Relaxed structures: Sc6ZnBi2

Films of Sc6ZnBi2 with (10-10) faces were cut to different thicknesses. Each has the bulk's composition, and bare surfaces. Indices refer to the conventional cell of the ordered crystal (P-62m). The in-plane lattice was held at the bulk's, and all atoms relaxed.

The (10-10) surface of Sc6ZnBi2 (P-62m), 6.7 Å film, relaxed in r2SCAN:
9
Lattice="7.8311 0 0 0 3.975 0 0 0 18.2696" pbc="T T F"
Sc 2.149 0 6.813
Bi 7.768 1.987 6.862
Sc 4.863 1.987 7.412
Zn 4.14 0 9.135
Sc 7.23 0 9.135
Sc 2.142 1.987 9.135
Sc 4.863 1.987 10.858
Bi 7.768 1.987 11.408
Sc 2.149 0 11.457

The (10-10) surface of Sc6ZnBi2 (P-62m), 6.7 Å film, relaxed in PBEsol:
9
Lattice="7.7833 0 0 0 3.8961 0 0 0 18.2696" pbc="T T F"
Sc 2.189 0 6.796
Bi 7.731 1.948 6.862
Sc 4.856 1.948 7.44
Zn 4.051 0 9.135
Sc 7.136 0 9.135
Sc 2.07 1.948 9.135
Sc 4.856 1.948 10.83
Bi 7.731 1.948 11.408
Sc 2.189 0 11.474

The (10-10) surface of Sc6ZnBi2 (P-62m), 13.5 Å film, relaxed in r2SCAN:
18
Lattice="7.8311 0 0 0 3.975 0 0 0 25.0098" pbc="T T F"
Sc 2.056 0 6.771
Bi 7.712 1.987 6.914
Sc 4.818 1.987 7.363
Zn 4.04 0 9.07
Sc 2.103 1.987 9.128
Sc 7.094 0 9.165
Sc 4.911 1.987 10.746
Bi 0.062 1.987 11.396
Sc 2.444 0 11.775
Sc 6.359 0 13.235
Bi 3.977 1.987 13.614
Sc 0.995 1.987 14.264
Sc 3.179 0 15.845
Zn 0.124 0 15.94
Sc 6.019 1.987 15.882
Sc 0.903 1.987 17.646
Bi 3.797 1.987 18.096
Sc 5.971 0 18.238

The (10-10) surface of Sc6ZnBi2 (P-62m), 13.5 Å film, relaxed in PBEsol:
18
Lattice="7.7833 0 0 0 3.8961 0 0 0 25.0098" pbc="T T F"
Sc 2.097 0 6.784
Bi 7.678 1.948 6.933
Sc 4.807 1.948 7.419
Zn 3.982 0 9.103
Sc 2.063 1.948 9.142
Sc 7.028 0 9.178
Sc 4.889 1.948 10.76
Bi 0.06 1.948 11.402
Sc 2.421 0 11.791
Sc 6.313 0 13.219
Bi 3.952 1.948 13.607
Sc 0.997 1.948 14.25
Sc 3.137 0 15.831
Zn 0.09 0 15.907
Sc 5.954 1.948 15.867
Sc 0.915 1.948 17.59
Bi 3.787 1.948 18.077
Sc 5.988 0 18.226

The (10-10) surface of Sc6ZnBi2 (P-62m), 20.2 Å film, relaxed in r2SCAN:
27
Lattice="7.8311 0 0 0 3.975 0 0 0 31.7499" pbc="T T F"
Sc 2.041 0 6.75
Bi 7.695 1.987 6.889
Sc 4.798 1.987 7.347
Zn 4.027 0 9.053
Sc 7.079 0 9.135
Sc 2.089 1.987 9.105
Sc 4.898 1.987 10.732
Bi 0.04 1.987 11.367
Sc 2.433 0 11.741
Sc 6.34 0 13.237
Bi 3.952 1.987 13.606
Sc 1.003 1.987 14.203
Zn 0.026 0 15.875
Sc 3.071 0 15.875
Sc 5.92 1.987 15.875
Sc 1.003 1.987 17.547
Bi 3.952 1.987 18.144
Sc 6.34 0 18.513
Sc 2.433 0 20.009
Bi 0.04 1.987 20.383
Sc 4.898 1.987 21.018
Sc 7.079 0 22.615
Sc 2.089 1.987 22.645
Zn 4.027 0 22.697
Sc 4.798 1.987 24.402
Bi 7.695 1.987 24.861
Sc 2.041 0 25

The (10-10) surface of Sc6ZnBi2 (P-62m), 20.2 Å film, relaxed in PBEsol:
27
Lattice="7.7833 0 0 0 3.8961 0 0 0 31.7499" pbc="T T F"
Sc 2.08 0 6.784
Bi 7.661 1.948 6.929
Sc 4.787 1.948 7.424
Zn 3.967 0 9.106
Sc 2.046 1.948 9.142
Sc 7.014 0 9.172
Sc 4.873 1.948 10.765
Bi 0.038 1.948 11.397
Sc 2.409 0 11.782
Sc 6.292 0 13.237
Bi 3.929 1.948 13.622
Sc 0.994 1.948 14.22
Zn 0.029 0 15.875
Sc 3.075 0 15.875
Sc 5.896 1.948 15.875
Sc 0.994 1.948 17.53
Bi 3.929 1.948 18.128
Sc 6.292 0 18.513
Sc 2.409 0 19.967
Bi 0.038 1.948 20.353
Sc 4.873 1.948 20.985
Zn 3.967 0 22.644
Sc 7.014 0 22.578
Sc 2.046 1.948 22.608
Sc 4.787 1.948 24.326
Bi 7.661 1.948 24.821
Sc 2.08 0 24.966
